Relaxed structures: TaMo2

In TaMo2, every Mo atom was replaced by Nb or W. Each began in the structure of TaMo2, and the atoms and the lattice relaxed within its symmetry.

TaNb2 (I4/mmm), relaxed in PBE (VASP):
{"group": "I4/mmm", "cell": {"a": 3.31, "c": 9.932}, "sites": [["Nb", "4e", 0, 0, 0.3319], ["Ta", "2a", 0, 0, 0]]}

TaNb2 (I4/mmm), held on the lattice of TaMo2, relaxed in PBEsol (our DFT code):
{"group": "I4/mmm", "cell": {"a": 3.169, "c": 9.565}, "sites": [["Nb", "4e", 0, 0, 0.3317], ["Ta", "2a", 0, 0, 0]]}

TaNb2 (I4/mmm), held on the lattice of TaMo2, relaxed in r2SCAN (our DFT code):
{"group": "I4/mmm", "cell": {"a": 3.189, "c": 9.627}, "sites": [["Nb", "4e", 0, 0, 0.3316], ["Ta", "2a", 0, 0, 0]]}
